Relaxed structures: SrYAgSe3

One point defect at a time was put into SrYAgSe3: Ag vacancy; Se-on-Ag antisite. The perfect cell has 36 atoms. Its lattice was held, and the atoms relaxed.

SrYAgSe3 (C2/m), relaxed in r2SCAN+D3(BJ):
{"group": "C2/m", "cell": {"a": 17.988, "b": 4.103, "c": 8.589, "beta": 103.23}, "sites": [["Ag", "4i", 0.0275, 0, 0.712], ["Se", "2a", 0, 0, 0], ["Se", "2d", 0, 0.5, 0.5], ["Se", "4i", 0.1714, 0, 0.3596], ["Se", "4i", 0.1824, 0, 0.826], ["Sr", "4i", 0.1317, 0.5, 0.0715], ["Y", "4i", 0.1651, 0.5, 0.5881]]}

A neutral Ag vacancy in SrYAgSe3 (C2/m), 36-atom cell, relaxed in r2SCAN:
35
Lattice="1.9686 4.1285 -8.4194 9.0609 6.1927 -0.0168 9.0609 -6.1927 -0.0168" pbc="T T T"
Se 10.997 6.189 -8.368
Sr 13.264 4.15 -7.901
Sr 13.273 8.234 -7.876
Sr 13.305 -0.006 -7.843
Se 16.454 4.117 -6.957
Se 7.438 2.073 -6.923
Se 7.398 6.188 -6.926
Ag 10.027 -1.807 -6.002
Ag 10.277 5.68 -5.973
Ag 10.129 2.261 -5.915
Se 13.407 2.077 -5.432
Se 4.361 4.13 -5.402
Se 13.448 6.179 -5.412
Y 7.241 0.002 -4.952
Y 16.257 2.054 -4.985
Y 7.198 4.131 -4.955
Se 10.095 8.237 -4.431
Se 10.024 0.071 -4.191
Se 9.959 4.09 -3.988
Y 12.841 0.02 -3.489
Y 3.837 2.063 -3.488
Y 12.856 4.114 -3.482
Se 15.695 0.006 -3.054
Se 6.664 -2.074 -3.04
Se 6.654 2.062 -3.034
Ag 9.987 -2.214 -2.554
Ag 10.004 6.443 -2.493
Se 12.634 -2.07 -1.537
Se 3.598 0.005 -1.509
Se 12.66 2.068 -1.528
Sr 6.726 -4.13 -0.609
Sr 6.807 0.013 -0.602
Sr 6.8 4.107 -0.588
Se 18.111 0.005 -0.052
Se 9.045 -2.089 -0.03

A neutral Ag vacancy in SrYAgSe3 (C2/m), 36-atom cell, relaxed in PBEsol (doubtful: it relaxed to a cell whose proportions differ from the given one's by over 8%):
35
Lattice="1.8985 4.078 -8.2353 8.9711 6.1172 0.0381 8.9709 -6.1169 0.038" pbc="T T T"
Se 10.841 6.123 -8.114
Sr 13.104 0 -7.583
Sr 13.05 4.101 -7.627
Sr 13.071 8.145 -7.608
Se 7.307 2.05 -6.785
Se 16.223 4.062 -6.767
Se 7.294 6.117 -6.776
Ag 9.756 -1.858 -5.827
Ag 9.871 2.231 -5.765
Ag 9.997 5.637 -5.77
Se 4.29 4.082 -5.268
Se 13.255 2.053 -5.244
Se 13.289 6.111 -5.225
Y 7.15 0.001 -4.824
Y 16.082 2.037 -4.79
Y 7.105 4.082 -4.825
Se 9.977 8.136 -4.256
Se 9.917 0.063 -4.093
Se 9.817 4.005 -3.822
Y 3.779 2.041 -3.377
Y 12.7 0.02 -3.325
Y 12.699 4.07 -3.33
Se 6.572 -2.042 -2.933
Se 15.523 0.007 -2.892
Se 6.58 2.035 -2.928
Ag 10.02 -2.127 -2.445
Ag 10.053 6.292 -2.378
Se 12.527 -2.039 -1.376
Se 3.586 0.006 -1.403
Se 12.507 2.047 -1.389
Sr 6.667 -4.077 -0.579
Sr 6.773 0.014 -0.562
Sr 6.761 4.064 -0.556
Se 8.961 -6.094 0.014
Se 8.959 -2.067 0.009

A neutral Ag vacancy in SrYAgSe3 (C2/m), 36-atom cell, relaxed in r2SCAN+D3(BJ):
35
Lattice="1.9521 4.103 -8.3638 8.9939 6.1545 -0.0146 8.9939 -6.1545 -0.0146" pbc="T T T"
Se 10.928 2.03 -8.365
Se 10.921 6.149 -8.336
Sr 13.179 4.126 -7.868
Sr 13.22 -0.007 -7.799
Sr 13.185 8.175 -7.835
Se 7.413 2.063 -6.877
Se 16.364 4.104 -6.912
Se 7.332 6.151 -6.898
Ag 10.109 -1.547 -5.98
Ag 10.232 5.62 -5.942
Ag 10.052 2.072 -5.757
Se 13.279 2.064 -5.411
Se 4.329 4.111 -5.381
Se 13.353 6.139 -5.389
Y 16.133 2.047 -4.966
Y 7.191 0.003 -4.918
Y 7.174 4.112 -4.924
Se 10.064 8.216 -4.572
Se 9.896 0.025 -3.957
Se 9.882 4.094 -3.927
Y 12.737 0.02 -3.467
Y 3.817 2.05 -3.471
Y 12.739 4.092 -3.463
Se 6.619 -2.07 -3.017
Se 15.596 0.015 -3.028
Se 6.614 2.057 -3.013
Ag 9.768 -2.544 -2.472
Ag 9.788 6.663 -2.497
Se 12.528 -2.063 -1.532
Se 3.549 0.009 -1.508
Se 12.582 2.058 -1.511
Sr 6.677 -4.103 -0.601
Sr 6.755 0.016 -0.606
Sr 6.738 4.075 -0.586
Se 8.99 6.141 -0.046

A neutral Se-on-Ag antisite in SrYAgSe3 (C2/m), 36-atom cell, spin-polarized, relaxed in r2SCAN:
36
Lattice="1.9686 4.1285 -8.4194 9.0609 6.1927 -0.0168 9.0609 -6.1927 -0.0168" pbc="T T T"
Sr 13.258 -0.051 -7.931
Sr 13.354 4.042 -7.929
Se 10.342 6.08 -7.853
Sr 13.402 8.269 -7.937
Se 7.41 2.005 -6.993
Se 16.449 4.101 -7.027
Se 7.315 6.142 -6.997
Ag 10.01 -1.853 -6.139
Ag 10.025 2.336 -6.094
Se 13.454 2.03 -5.513
Se 4.407 4.084 -5.474
Se 13.486 6.167 -5.534
Ag 10.789 6.188 -5.277
Y 16.306 2.014 -5.062
Y 7.335 -0.04 -4.986
Y 7.265 4.091 -5.01
Se 10.107 0.103 -4.423
Se 10.02 -3.896 -4.21
Se 10 4.005 -4.086
Y 12.867 -0.036 -3.611
Y 3.81 2.057 -3.562
Y 12.842 4.072 -3.606
Se 6.643 -2.119 -3.132
Se 15.721 -0.025 -3.135
Se 6.661 2.015 -3.085
Ag 10.021 -1.66 -2.48
Ag 9.983 6.389 -2.532
Se 12.669 -2.085 -1.605
Se 3.597 -0.033 -1.614
Se 12.852 2.021 -1.615
Se 9.926 2.063 -1.213
Sr 6.879 -4.19 -0.669
Sr 6.632 -0.144 -0.722
Sr 6.673 4.141 -0.703
Se 9.057 -2.09 -0.087
Se 9.075 6.056 -0.098

A neutral Se-on-Ag antisite in SrYAgSe3 (C2/m), 36-atom cell, spin-polarized, relaxed in PBEsol (doubtful):
36
Lattice="1.8985 4.078 -8.2353 8.9711 6.1172 0.0381 8.9709 -6.1169 0.038" pbc="T T T"
Sr 13.043 -0.027 -7.676
Sr 13.123 4.028 -7.687
Sr 13.205 8.183 -7.686
Se 10.113 5.992 -7.579
Se 7.274 1.977 -6.854
Se 7.174 6.068 -6.865
Se 16.215 4.066 -6.847
Ag 9.735 -1.892 -5.945
Ag 9.757 2.221 -5.878
Se 13.284 2.02 -5.335
Se 4.325 4.053 -5.345
Se 13.344 6.108 -5.35
Ag 10.726 6.098 -5.099
Y 7.259 -0.035 -4.855
Y 16.11 2.001 -4.9
Y 7.158 4.048 -4.89
Se 9.992 0.059 -4.266
Se 9.875 -3.864 -4.031
Se 9.863 3.938 -3.928
Y 3.732 2.048 -3.459
Y 12.732 -0.018 -3.437
Y 12.692 4.037 -3.445
Se 6.559 -2.096 -3.04
Se 15.554 -0.011 -2.986
Se 6.578 1.999 -2.986
Ag 10.019 6.253 -2.395
Ag 10.076 -1.728 -2.348
Se 3.584 -0.013 -1.517
Se 12.708 2.018 -1.484
Se 12.578 -2.047 -1.44
Se 9.798 2.093 -1.113
Sr 6.586 -0.143 -0.7
Sr 6.654 4.102 -0.682
Sr 6.824 -4.127 -0.647
Se 8.95 -2.039 -0.022
Se 8.983 6.001 -0.033

A neutral Se-on-Ag antisite in SrYAgSe3 (C2/m), 36-atom cell, spin-polarized, relaxed in r2SCAN+D3(BJ):
36
Lattice="1.9521 4.103 -8.3638 8.9939 6.1545 -0.0146 8.9939 -6.1545 -0.0146" pbc="T T T"
Sr 13.163 -0.062 -7.872
Sr 13.238 4.019 -7.871
Sr 13.296 8.2 -7.879
Se 10.293 6.014 -7.805
Se 7.35 1.982 -6.958
Se 16.319 4.069 -6.989
Se 7.265 6.095 -6.962
Ag 9.93 -1.823 -6.097
Ag 9.955 2.372 -6.065
Se 13.349 2.012 -5.479
Se 13.386 6.123 -5.494
Se 4.366 4.05 -5.441
Ag 10.695 6.176 -5.234
Y 7.283 -0.048 -4.953
Y 16.191 1.993 -5.03
Y 7.21 4.058 -4.982
Se 10.042 0.135 -4.406
Se 9.947 -3.841 -4.172
Se 9.92 3.991 -4.041
Y 12.776 -0.044 -3.577
Y 12.747 4.043 -3.578
Y 3.783 2.039 -3.527
Se 6.601 -2.118 -3.103
Se 15.615 -0.033 -3.104
Se 6.625 1.995 -3.054
Ag 9.915 -1.589 -2.461
Ag 9.891 6.385 -2.507
Se 12.57 -2.076 -1.577
Se 3.57 -0.041 -1.59
Se 12.758 2.003 -1.586
Se 9.848 2.056 -1.249
Sr 6.828 -4.178 -0.661
Sr 6.583 -0.153 -0.718
Sr 6.63 4.096 -0.693
Se 8.992 -2.095 -0.087
Se 9.009 5.998 -0.09
